NaMn2F7 (Cmmm)

The starting structure is that of KTi2F7 (Cmmm), with Ti replaced by Mn, and K replaced by Na.

Method
VASP relaxed the atoms and the lattice in PBE+U, with PBE PAW potentials (F, Na_pv, Mn_pv), a 520 eV cutoff, Gaussian smearing of 0.05 eV, U = 3.9 eV on Mn d and 6×4×2 k-points along the computed cell's own vectors. r2SCAN was run once at that geometry, with no U, from the same starting spins. The spins are collinear and spin–orbit coupling is left out, so no moment has an orbital part. An atom's moment is the part within a sphere round it, so the atoms' moments needn't add up to the cell's. In a test, such moments on V to Ni lay typically 0.2 to 0.4 μB from measured ordered moments. In a test, a search of spin orders like the one below ended with antiparallel spins for three in four known antiferromagnets, and with parallel ones for seven in eight ferromagnets.

Computing times, on virtual CPUs of a shared server
Method | k-points | Work | Runs | Total CPU time
PBE+U (VASP) | 6×4×2 | 1 cell of 20 atoms, relaxed | 8 | 3.3 h
r2SCAN (VASP) | 6×4×2 | 1 cell of 20 atoms, fixed geometry | 1 | 80 min
A total includes any relaxation, mostly from another method's geometry, and further runs for band edges, spin states, other properties or references, whose cells and meshes can differ.

A machine-learned potential finds that the relaxed structure, once disturbed, distorts and gains about 90 meV per atom or more. The PBE+U formation energy is against the pure elements, each relaxed by the same method but with no U on Mn. It includes the fitted corrections of Wang et al. (2021) that the Materials Project uses: −0.462 eV for each F and −1.668 eV for each Mn. In a test on known compounds, such values lay typically 0.05 eV per atom from measured enthalpies, and over 0.18 in one case of ten. It doesn't show whether the crystal is stable against other compounds.

Structure
The crystal is orthorhombic (Cmmm). Its 20-atom cell in extended XYZ format, in Å:
20
Lattice="0 0 -3.8273 -6.2021 0 0 0 11.8538 0" pbc="T T T"
F -1.244 10.108 -1.914
F -3.101 9.581 0
F -1.244 1.746 -1.914
F -3.101 0 -1.914
F -4.958 10.108 -1.914
F -3.101 2.273 0
F -4.958 1.746 -1.914
F -4.345 4.181 -1.914
F 0 3.654 0
F -4.345 7.673 -1.914
F 0 5.927 -1.914
F -1.857 4.181 -1.914
F 0 8.2 0
F -1.857 7.673 -1.914
Na 0 0 0
Na -3.101 5.927 0
Mn -3.101 9.862 -1.914
Mn -3.101 1.992 -1.914
Mn 0 3.935 -1.914
Mn 0 7.919 -1.914

Spin moments in μB, in the same order of atoms:
PBE+U: −0.02 0.02 0.02 0.00 −0.02 −0.02 0.02 0.02 −0.02 −0.02 0.00 0.02 0.02 −0.02 0.00 0.00 3.85 −3.85 −3.85 3.85
r2SCAN: 0.00 0.04 0.00 0.00 0.00 −0.04 0.00 0.00 −0.04 0.00 0.00 0.00 0.04 0.00 0.00 0.00 3.76 −3.76 −3.76 3.76

Results
Property | Method and value
Net spin moment of the 20-atom cell | PBE+U gives 0.00 μB, r2SCAN gives 0.00 μB
Formation energy | PBE+U gives −2.735 eV/atom
Volume | PBE+U gives 14.07 Å³ per atom

In PBE+U the state given has antiparallel spins that cancel, and a gap at the computed k-points. Its spins started with sizes of 5 μB on Mn. The cell was doubled to hold this order. The crystal was first relaxed from a start with parallel spins, and two other patterns of signs were then tried at that geometry. The lower lay 8 meV per atom of Mn below the first state, so it was relaxed in its turn and is the one given. The first had parallel spins, with a net moment of 16.00 μB for this cell. So small a difference leaves the true order open. The relaxation kept the symmetry of the atoms and their starting spins. Any distortions of under 0.02 Å were then averaged out.